Crystal record: Zr2Ni3Sn2 (R3m)

The starting structure is a calculated one from the Open Quantum Materials Database.

How was it computed?
We optimised the atoms and lattice with plane-wave r2SCAN in our DFT code, keeping the symmetry. We then ran the hybrid HSE06 (our DFT code) on the result. For comparison we relaxed it with PBEsol (our DFT code) and the machine-learned potential PET-OMat-S.

Computing times, on virtual CPUs of a shared Intel Xeon server
Method | k-points | One run
r2SCAN (our DFT code) | 9×9×9 | 2.3 min on 2 CPUs
r2SCAN (GPAW) | 9×9×9 | not given
PBEsol (our DFT code) | 9×9×9 | 1.7 min on 2 CPUs
r2SCAN+rVV10 (our DFT code) | 9×9×9 | 2.3 min on 1 CPU
HSE06 (our DFT code) | 9×9×9 | 3.8 min on 16 CPUs
HISS (our DFT code) | 9×9×9 | 93 s on 16 CPUs
PET-OMat-S | n/a | under 1 s on 1 CPU
One run is the wall time to compute the 7-atom cell from scratch, at fixed geometry with those k-points, plus any analysis of its bands, orbitals and charges, which differs between methods.

The properties listed below are for a state with no moment on Ni. HSE06 tends to make a metal's bands too wide and its moments too large, so a GGA is often nearer to measurement. The density of states is a broadened average over interpolated bands, and can be 20% or more from the value at the Fermi level itself.

What does the calculation predict?
Property | Method and value
Formation energy (eV/atom) | r2SCAN gives −0.572, PBEsol gives −0.606, PET-OMat-S gives −0.556
Volume per atom (Å³) | r2SCAN gives 17.00, PBEsol gives 16.66, PET-OMat-S gives 17.26
Bulk modulus (GPa) | PET-OMat-S gives 130
Density of states at E_F (states/eV per atom) | r2SCAN gives 0.44, HSE06 gives 0.25, PBEsol gives 0.49
Highest phonon at Γ (cm⁻¹) | PBEsol gives 213, PET-OMat-S gives 206

It has no band gap in r2SCAN, and the states at the Fermi level are mainly Ni d and Zr d. It has none in HSE06 or HISS either.

What is known of its stability?
At 0 K, PBEsol finds no imaginary vibration at the zone centre.

Where are the atoms?
The crystal is trigonal (R3m). Its primitive cell in extended XYZ format, in Å:
7
Lattice="-2.1873 -3.7884 0 4.3745 0 0 -2.1873 1.2628 7.1821" pbc="T T T"
Ni 0 -2.526 4.575
Ni 2.187 -1.263 0.969
Ni 0 0 2.649
Zr 0 0 0.006
Zr -2.187 -1.263 3.73
Sn 0 -2.526 1.841
Sn 0 0 5.477